Crystal record: SrAg6As2 (P4/mmm)

The starting structure is a calculated one, made by putting other elements into a structure from the Materials Project or the Crystallography Open Database and relaxing it with the learned potential PET-OMat.

How was it computed?
r2SCAN: meta-GGA DFT (VASP), gave the structure
HSE06: hybrid DFT (VASP), at the r2SCAN geometry
PBEsol: plane-wave DFT (VASP), relaxed for itself

Computing times, on virtual CPUs of a shared Intel Xeon server
Method | k-points | One run
r2SCAN (VASP) | 7×7×3 | not given
r2SCAN (GPAW) | 7×7×3 | 4.8 min on 8 CPUs
PBEsol (VASP) | 7×7×3 | not given
OFR2 (VASP) | 7×7×3 | not given
TPSS (VASP) | 7×7×3 | not given
HSE06 (VASP) | 8×8×4 | not given
One run is the wall time to compute the 9-atom cell from scratch, at fixed geometry with those k-points, plus any analysis of its bands, orbitals and charges, which differs between methods. HSE06 (VASP) takes its exact exchange from every second k-point along each axis.

HSE06 tends to make a metal's bands too wide and its moments too large, so a GGA is often nearer to measurement. The density of states is a broadened average over interpolated bands, and can be 20% or more from the value at the Fermi level itself. The k-mesh alone can make changes of about 3% in the density of states, so its trend here is hardly resolved.

Where are the atoms?
data_SrAg6As2
_symmetry_space_group_name_H-M 'P4/mmm'
_symmetry_Int_Tables_number 123
_cell_length_a 4.244
_cell_length_b 4.244
_cell_length_c 10.027
_cell_angle_alpha 90
_cell_angle_beta 90
_cell_angle_gamma 90
loop_
_atom_site_label
_atom_site_fract_x
_atom_site_fract_y
_atom_site_fract_z
As1 0.5 0.5 0.1364
Sr1 0 0 0
Ag1 0 0 0.5
Ag2 0.5 0.5 0.5
Ag3 0 0.5 0.3029

What is known of its stability?
At 0 K, the machine-learned potential PET-MAD-S 1.6 finds no imaginary vibration in a supercell of 36 atoms.

What does the calculation predict?
Property | r2SCAN | HSE06 | PBEsol
Formation energy (eV/atom) | −0.289 | n/a | −0.254
Volume per atom (Å³) | 20.07 | n/a | 19.28
Bulk modulus (GPa) | n/a | n/a | 81
Density of states at E_F (states/eV per atom) | 0.31 | 0.22 | 0.34
Shear modulus (GPa) | n/a | n/a | 27

It has no band gap in r2SCAN, and the states at the Fermi level are mainly Ag d, As p and Ag p. It has none in HSE06 either.